Relaxed structures: WTiSSe3

Biaxial strain was applied to WTiSSe3 in the (0001) plane. Positive strain is tensile. The atoms and the rest of the lattice relaxed, so that the only stress is the imposed one.

WTiSSe3 (P3m1), +1% biaxial strain in the (0001) plane, relaxed in PBE+D3(BJ) (VASP):
{"group": "P3m1", "cell": {"a": 3.347, "c": 12.402}, "sites": [["S", "1b", "1/3", "2/3", 0.3774], ["Se", "1b", "1/3", "2/3", 0.1221], ["Se", "1c", "2/3", "1/3", 0.6153], ["Se", "1c", "2/3", "1/3", 0.8803], ["Ti", "1b", "1/3", "2/3", 0.7475], ["W", "1c", "2/3", "1/3", 0.2574]]}

WTiSSe3 (P3m1), +2% biaxial strain in the (0001) plane, relaxed in PBE+D3(BJ) (VASP):
{"group": "P3m1", "cell": {"a": 3.38, "c": 12.353}, "sites": [["S", "1b", "1/3", "2/3", 0.377], ["Se", "1b", "1/3", "2/3", 0.1225], ["Se", "1c", "2/3", "1/3", 0.6156], ["Se", "1c", "2/3", "1/3", 0.88], ["Ti", "1b", "1/3", "2/3", 0.7475], ["W", "1c", "2/3", "1/3", 0.2575]]}

WTiSSe3 (P3m1), +3% biaxial strain in the (0001) plane, relaxed in PBE+D3(BJ) (VASP):
{"group": "P3m1", "cell": {"a": 3.413, "c": 12.301}, "sites": [["S", "1b", "1/3", "2/3", 0.3766], ["Se", "1b", "1/3", "2/3", 0.1227], ["Se", "1c", "2/3", "1/3", 0.6159], ["Se", "1c", "2/3", "1/3", 0.8799], ["Ti", "1b", "1/3", "2/3", 0.7475], ["W", "1c", "2/3", "1/3", 0.2574]]}

WTiSSe3 (P3m1), +3% biaxial strain in the (0001) plane, other dimensions held, relaxed in PBE+D3(BJ) (VASP):
{"group": "P3m1", "cell": {"a": 3.413, "c": 12.446}, "sites": [["S", "1b", "1/3", "2/3", 0.3752], ["Se", "1b", "1/3", "2/3", 0.124], ["Se", "1c", "2/3", "1/3", 0.6172], ["Se", "1c", "2/3", "1/3", 0.8787], ["Ti", "1b", "1/3", "2/3", 0.7476], ["W", "1c", "2/3", "1/3", 0.2573]]}
